Relaxed structures: AgInSe2

In AgInSe2, every Se atom was replaced by S or Te. Each began in the structure of AgInSe2, and the atoms and the lattice relaxed within its symmetry.

AgInS2 (I-42d), relaxed in LDA (CP2K):
{"group": "I-42d", "cell": {"a": 5.751, "c": 11.271}, "sites": [["Ag", "4a", 0, 0, 0], ["In", "4b", 0, 0, 0.5], ["S", "8d", 0.2473, 0.75, 0.625]]}

AgInTe2 (I-42d), relaxed in PBE (VASP):
{"group": "I-42d", "cell": {"a": 6.568, "c": 12.997}, "sites": [["Ag", "4a", 0, 0, 0], ["In", "4b", 0, 0, 0.5], ["Te", "8d", 0.2443, 0.75, 0.125]]}

AgInTe2 (I-42d), relaxed in LDA (CP2K):
{"group": "I-42d", "cell": {"a": 6.4, "c": 12.692}, "sites": [["Ag", "4a", 0, 0, 0], ["In", "4b", 0, 0, 0.5], ["Te", "8d", 0.2419, 0.75, 0.125]]}

AgInS2 (I-42d), held on the lattice of AgInSe2, relaxed in PBE (VASP):
{"group": "I-42d", "cell": {"a": 6.196, "c": 12.074}, "sites": [["Ag", "4a", 0, 0, 0], ["In", "4b", 0, 0, 0.5], ["S", "8d", 0.2305, 0.75, 0.625]]}

AgInS2 (I-42d), held on the lattice of AgInSe2, relaxed in LDA (CP2K):
{"group": "I-42d", "cell": {"a": 6.012, "c": 11.81}, "sites": [["Ag", "4a", 0, 0, 0], ["In", "4b", 0, 0, 0.5], ["S", "8d", 0.2403, 0.75, 0.625]]}
